Relaxed structures: TaRu3

In TaRu3, every Ru atom was replaced by Co, Rh or Ir. Each began in the structure of TaRu3, and the atoms and the lattice relaxed within its symmetry.

TaCo3 (Pm-3m), held on the lattice of TaRu3, spin-polarized, relaxed in PBE (our DFT code):
{"group": "Pm-3m", "cell": {"a": 3.897}, "sites": [["Co", "3d", 0, 0, 0.5], ["Ta", "1b", 0.5, 0.5, 0.5]]}

TaCo3 (Pm-3m), held on the lattice of TaRu3, spin-polarized, relaxed in LDA (GPAW):
{"group": "Pm-3m", "cell": {"a": 3.826}, "sites": [["Co", "3d", 0, 0, 0.5], ["Ta", "1b", 0.5, 0.5, 0.5]]}
